Relaxed structures: ZnY2GeN4

In ZnY2GeN4, every Ge atom was replaced by Si or Sn. Each began in the structure of ZnY2GeN4, and the atoms and the lattice relaxed within its symmetry.

ZnY2GeN4 (I-42m), relaxed in rVV10 (VASP):
{"group": "I-42m", "cell": {"a": 5.049, "c": 9.657}, "sites": [["Ge", "2b", 0, 0, 0.5], ["N", "8i", 0.2281, 0.2281, 0.61], ["Y", "4d", 0, 0.5, 0.25], ["Zn", "2a", 0, 0, 0]]}

ZnY2GeN4 (I-42m), relaxed in MS0 (VASP):
{"group": "I-42m", "cell": {"a": 4.985, "c": 9.477}, "sites": [["Ge", "2b", 0, 0, 0.5], ["N", "8i", 0.2253, 0.2253, 0.6082], ["Y", "4d", 0, 0.5, 0.25], ["Zn", "2a", 0, 0, 0]]}

ZnY2GeN4 (I-42m), relaxed in r2SCANh (VASP):
{"group": "I-42m", "cell": {"a": 4.972, "c": 9.5}, "sites": [["Ge", "2b", 0, 0, 0.5], ["N", "8i", 0.2263, 0.2263, 0.6077], ["Y", "4d", 0, 0.5, 0.25], ["Zn", "2a", 0, 0, 0]]}

ZnY2GeN4 (I-42m), relaxed in vdW-DF (SIESTA):
{"group": "I-42m", "cell": {"a": 5.109, "c": 9.672}, "sites": [["Ge", "2b", 0, 0, 0.5], ["N", "8i", 0.2265, 0.2265, 0.6114], ["Y", "4d", 0, 0.5, 0.25], ["Zn", "2a", 0, 0, 0]]}

ZnY2SiN4 (I-42m), relaxed in rVV10 (VASP):
{"group": "I-42m", "cell": {"a": 4.963, "c": 9.473}, "sites": [["N", "8i", 0.2119, 0.2119, 0.6055], ["Si", "2b", 0, 0, 0.5], ["Y", "4d", 0, 0.5, 0.25], ["Zn", "2a", 0, 0, 0]]}

ZnY2SiN4 (I-42m), relaxed in r2SCAN (VASP):
{"group": "I-42m", "cell": {"a": 4.906, "c": 9.381}, "sites": [["N", "8i", 0.2141, 0.2141, 0.6039], ["Si", "2b", 0, 0, 0.5], ["Y", "4d", 0, 0.5, 0.25], ["Zn", "2a", 0, 0, 0]]}

ZnY2SiN4 (I-42m), relaxed in MS0 (VASP):
{"group": "I-42m", "cell": {"a": 4.91, "c": 9.378}, "sites": [["N", "8i", 0.2125, 0.2125, 0.605], ["Si", "2b", 0, 0, 0.5], ["Y", "4d", 0, 0.5, 0.25], ["Zn", "2a", 0, 0, 0]]}

ZnY2SiN4 (I-42m), relaxed in r2SCANh (VASP):
{"group": "I-42m", "cell": {"a": 4.901, "c": 9.354}, "sites": [["N", "8i", 0.2141, 0.2141, 0.6039], ["Si", "2b", 0, 0, 0.5], ["Y", "4d", 0, 0.5, 0.25], ["Zn", "2a", 0, 0, 0]]}

ZnY2SiN4 (I-42m), relaxed in HSE06 (VASP):
{"group": "I-42m", "cell": {"a": 4.908, "c": 9.344}, "sites": [["N", "8i", 0.2133, 0.2133, 0.6048], ["Si", "2b", 0, 0, 0.5], ["Y", "4d", 0, 0.5, 0.25], ["Zn", "2a", 0, 0, 0]]}

ZnY2SiN4 (I-42m), relaxed in vdW-DF (SIESTA):
{"group": "I-42m", "cell": {"a": 5.031, "c": 9.449}, "sites": [["N", "8i", 0.2108, 0.2108, 0.6071], ["Si", "2b", 0, 0, 0.5], ["Y", "4d", 0, 0.5, 0.25], ["Zn", "2a", 0, 0, 0]]}

ZnY2SnN4 (I-42m), relaxed in rVV10 (VASP):
{"group": "I-42m", "cell": {"a": 5.148, "c": 9.94}, "sites": [["N", "8i", 0.2471, 0.2471, 0.6162], ["Sn", "2b", 0, 0, 0.5], ["Y", "4d", 0, 0.5, 0.25], ["Zn", "2a", 0, 0, 0]]}

ZnY2SnN4 (I-42m), relaxed in r2SCAN (VASP):
{"group": "I-42m", "cell": {"a": 5.088, "c": 9.82}, "sites": [["N", "8i", 0.2464, 0.2464, 0.6144], ["Sn", "2b", 0, 0, 0.5], ["Y", "4d", 0, 0.5, 0.25], ["Zn", "2a", 0, 0, 0]]}

ZnY2SnN4 (I-42m), relaxed in MS0 (VASP):
{"group": "I-42m", "cell": {"a": 5.106, "c": 9.754}, "sites": [["N", "8i", 0.2471, 0.2471, 0.6152], ["Sn", "2b", 0, 0, 0.5], ["Y", "4d", 0, 0.5, 0.25], ["Zn", "2a", 0, 0, 0]]}

ZnY2SnN4 (I-42m), relaxed in r2SCANh (VASP):
{"group": "I-42m", "cell": {"a": 5.077, "c": 9.814}, "sites": [["N", "8i", 0.2456, 0.2456, 0.6143], ["Sn", "2b", 0, 0, 0.5], ["Y", "4d", 0, 0.5, 0.25], ["Zn", "2a", 0, 0, 0]]}

ZnY2SnN4 (I-42m), relaxed in HSE06 (VASP):
{"group": "I-42m", "cell": {"a": 5.076, "c": 9.83}, "sites": [["N", "8i", 0.2442, 0.2442, 0.6152], ["Sn", "2b", 0, 0, 0.5], ["Y", "4d", 0, 0.5, 0.25], ["Zn", "2a", 0, 0, 0]]}

ZnY2SnN4 (I-42m), relaxed in vdW-DF (SIESTA):
{"group": "I-42m", "cell": {"a": 5.211, "c": 10.022}, "sites": [["N", "8i", 0.2467, 0.2467, 0.6181], ["Sn", "2b", 0, 0, 0.5], ["Y", "4d", 0, 0.5, 0.25], ["Zn", "2a", 0, 0, 0]]}

ZnY2SiN4 (I-42m), held on the lattice of ZnY2GeN4, relaxed in PBEsol (GPAW):
{"group": "I-42m", "cell": {"a": 4.947, "c": 9.495}, "sites": [["N", "8i", 0.2138, 0.2138, 0.6059], ["Si", "2b", 0, 0, 0.5], ["Y", "4d", 0, 0.5, 0.25], ["Zn", "2a", 0, 0, 0]]}

ZnY2SiN4 (I-42m), held on the lattice of ZnY2GeN4, relaxed in rVV10 (VASP):
{"group": "I-42m", "cell": {"a": 5.05, "c": 9.657}, "sites": [["N", "8i", 0.2078, 0.2078, 0.6075], ["Si", "2b", 0, 0, 0.5], ["Y", "4d", 0, 0.5, 0.25], ["Zn", "2a", 0, 0, 0]]}

ZnY2SiN4 (I-42m), held on the lattice of ZnY2GeN4, relaxed in r2SCAN (VASP):
{"group": "I-42m", "cell": {"a": 4.98, "c": 9.521}, "sites": [["N", "8i", 0.2109, 0.2109, 0.6054], ["Si", "2b", 0, 0, 0.5], ["Y", "4d", 0, 0.5, 0.25], ["Zn", "2a", 0, 0, 0]]}

ZnY2SiN4 (I-42m), held on the lattice of ZnY2GeN4, relaxed in MS0 (VASP):
{"group": "I-42m", "cell": {"a": 4.985, "c": 9.476}, "sites": [["N", "8i", 0.2094, 0.2094, 0.6064], ["Si", "2b", 0, 0, 0.5], ["Y", "4d", 0, 0.5, 0.25], ["Zn", "2a", 0, 0, 0]]}

ZnY2SiN4 (I-42m), held on the lattice of ZnY2GeN4, relaxed in r2SCANh (VASP):
{"group": "I-42m", "cell": {"a": 4.972, "c": 9.5}, "sites": [["N", "8i", 0.211, 0.211, 0.6054], ["Si", "2b", 0, 0, 0.5], ["Y", "4d", 0, 0.5, 0.25], ["Zn", "2a", 0, 0, 0]]}

ZnY2SiN4 (I-42m), held on the lattice of ZnY2GeN4, relaxed in HSE06 (VASP):
{"group": "I-42m", "cell": {"a": 4.974, "c": 9.513}, "sites": [["N", "8i", 0.2103, 0.2103, 0.6062], ["Si", "2b", 0, 0, 0.5], ["Y", "4d", 0, 0.5, 0.25], ["Zn", "2a", 0, 0, 0]]}

ZnY2SiN4 (I-42m), held on the lattice of ZnY2GeN4, relaxed in vdW-DF (SIESTA):
{"group": "I-42m", "cell": {"a": 5.109, "c": 9.672}, "sites": [["N", "8i", 0.2069, 0.2069, 0.6091], ["Si", "2b", 0, 0, 0.5], ["Y", "4d", 0, 0.5, 0.25], ["Zn", "2a", 0, 0, 0]]}
